Relaxed structures: In3Al2P5

Films of In3Al2P5 with (11-20) faces were cut to different thicknesses. Each has the bulk's composition, and bare surfaces. Indices refer to the conventional cell of the ordered crystal (R3m). On the cubic axes of the simpler crystal in which Al and In aren't told apart, (11-20) is of the type {110}. The in-plane lattice was held at the bulk's, and all atoms relaxed.

In3Al2P5 (R3m), relaxed in PBE (Quantum ESPRESSO):
{"group": "R3m", "cell": {"a": 4.084, "c": 50.165}, "sites": [["Al", "3a", 0, 0, 0.1977], ["Al", "3a", 0, 0, 0.8025], ["In", "3a", 0, 0, 0.0001], ["In", "3a", 0, 0, 0.4034], ["In", "3a", 0, 0, 0.5969], ["P", "3a", 0, 0, 0.0513], ["P", "3a", 0, 0, 0.2449], ["P", "3a", 0, 0, 0.455], ["P", "3a", 0, 0, 0.6481], ["P", "3a", 0, 0, 0.8501]]}

The (11-20) surface of In3Al2P5 (R3m), 4.1 Å film, relaxed in PBE (Quantum ESPRESSO):
20
Lattice="16.8871 0.001 0 -0.9879 7.0036 0 0 0 15.0407" pbc="T T F"
P 15.683 1.176 6.162
P 1.841 4.095 6.163
P 11.616 5.257 6.204
P 8.837 2.579 6.483
P 4.992 6.942 6.452
In 13.436 0.465 7.139
In -0.396 3.375 7.16
Al 9.581 4.684 7.21
Al 6.739 1.985 7.314
In 2.699 6.215 7.272
Al 6.245 5.486 7.727
Al 10.075 1.182 7.831
In 3.193 2.713 7.768
In 12.942 3.967 7.902
In -0.89 6.877 7.88
P 5.486 3.44 8.589
P 8.343 6.081 8.558
P 12.11 1.756 8.836
P 2.335 0.593 8.878
P 15.189 4.677 8.878

The (11-20) surface of In3Al2P5 (R3m), 6.1 Å film, relaxed in PBE (Quantum ESPRESSO):
30
Lattice="16.8871 0.001 0 -0.9879 7.0036 0 0 0 17.0814" pbc="T T F"
P 15.834 0.996 6.171
P 2.068 3.858 6.184
P 11.687 5.131 6.201
P 5.221 6.761 6.439
P 8.938 2.475 6.453
In 13.399 0.5 6.732
In -0.375 3.377 6.743
In 2.759 6.217 6.8
Al 6.735 1.974 7.017
Al 9.523 4.699 6.963
In 16.653 0.201 8.541
P 2.359 0.517 8.541
Al 9.723 1.532 8.541
P 12.102 1.794 8.541
In 2.919 3.032 8.541
P 5.523 3.376 8.541
In 12.589 4.315 8.541
P 15.176 4.669 8.541
Al 5.97 5.811 8.541
P 8.37 6.092 8.541
Al 6.735 1.974 10.065
Al 9.523 4.699 10.118
In 13.399 0.5 10.349
In -0.375 3.377 10.338
In 2.759 6.217 10.281
P 8.938 2.475 10.628
P 5.221 6.761 10.643
P 15.834 0.996 10.91
P 2.068 3.858 10.897
P 11.687 5.131 10.88

The (11-20) surface of In3Al2P5 (R3m), 8.2 Å film, relaxed in PBE (Quantum ESPRESSO):
40
Lattice="16.8871 0.001 0 -0.9879 7.0036 0 0 0 19.1221" pbc="T T F"
P 15.824 0.995 6.098
P 2.093 3.863 6.111
P 11.645 5.141 6.151
P 8.942 2.473 6.517
P 5.228 6.765 6.489
In 13.43 0.455 6.814
In -0.309 3.321 6.802
In 2.794 6.163 6.921
Al 9.551 4.675 7.091
Al 6.777 1.938 7.183
In 12.692 4.238 8.336
In 16.731 0.115 8.355
In 2.988 2.957 8.366
Al 9.797 1.467 8.493
P 15.241 4.61 8.546
Al 6.002 5.751 8.497
P 2.399 0.475 8.589
P 12.16 1.749 8.595
P 5.556 3.34 8.626
P 8.39 6.053 8.622
P 8.884 2.552 10.5
P 1.906 3.977 10.533
P 11.666 5.251 10.527
P 5.062 6.842 10.496
P 15.735 1.108 10.576
Al 6.496 2.249 10.625
Al 9.303 4.968 10.63
In 13.186 0.736 10.786
In 16.237 3.616 10.768
In 2.494 6.459 10.756
Al 6.283 5.44 11.939
Al 10.045 1.173 12.031
In 3.288 2.661 12.201
In 12.936 3.957 12.308
In -0.803 6.823 12.321
P 5.722 3.263 12.633
P 8.448 5.975 12.605
P 2.587 0.361 13.011
P 12.139 1.64 12.971
P 15.33 4.497 13.024
